Relaxed structures: CoPd

A uniaxial stress strained CoPd along [0001]. Positive strain is tensile. Indices refer to the conventional cell of the ordered crystal (R-3m). On the cubic axes of the simpler crystal in which Co and Pd aren't told apart, [0001] is of the type <111>. The atoms and the rest of the lattice relaxed, so that the only stress is the imposed one.

CoPd (R-3m), -1% uniaxial strain along [0001], spin-polarized, relaxed in PBEsol (VASP):
{"group": "R-3m", "cell": {"a": 2.644, "c": 12.555}, "sites": [["Co", "3b", 0, 0, 0.5], ["Pd", "3a", 0, 0, 0]]}

CoPd (R-3m), +1% uniaxial strain along [0001], spin-polarized, relaxed in PBEsol (VASP):
{"group": "R-3m", "cell": {"a": 2.631, "c": 12.808}, "sites": [["Co", "3b", 0, 0, 0.5], ["Pd", "3a", 0, 0, 0]]}

CoPd (R-3m), +2% uniaxial strain along [0001], spin-polarized, relaxed in PBEsol (VASP):
{"group": "R-3m", "cell": {"a": 2.626, "c": 12.935}, "sites": [["Co", "3b", 0, 0, 0.5], ["Pd", "3a", 0, 0, 0]]}

CoPd (R-3m), +2% uniaxial strain along [0001], other dimensions held, spin-polarized, relaxed in PBEsol (VASP):
{"group": "R-3m", "cell": {"a": 2.637, "c": 12.935}, "sites": [["Co", "3b", 0, 0, 0.5], ["Pd", "3a", 0, 0, 0]]}
